Relaxed structures: Sr2HfTiO6

The crystal structure of Sr2HfTiO6 was changed from Amm2 to Fm-3m or Cm. The composition was held, and the atoms and the lattice relaxed within each structure's symmetry.

Sr2HfTiO6 (Amm2), started as Amm2, unstable to distortion according to a learned potential, relaxed in r2SCAN (doubtful):
{"group": "Amm2", "cell": {"a": 7.951, "b": 5.724, "c": 5.768}, "sites": [["Hf", "2a", 0, 0, 0.5055], ["O", "4c", 0.2607, 0, 0.5227], ["O", "4d", 0, 0.2457, 0.7648], ["O", "4e", 0.5, 0.2446, 0.2654], ["Sr", "4c", 0.2608, 0, 0.9849], ["Ti", "2b", 0.5, 0, 0.4767]]}

Sr2HfTiO6 (Fm-3m), unstable to distortion according to a learned potential, relaxed in r2SCAN (doubtful):
{"group": "Fm-3m", "cell": {"a": 8.02}, "sites": [["Hf", "4a", 0, 0, 0], ["O", "24e", 0, 0, 0.2565], ["Sr", "8c", 0.25, 0.25, 0.25], ["Ti", "4b", 0, 0, 0.5]]}
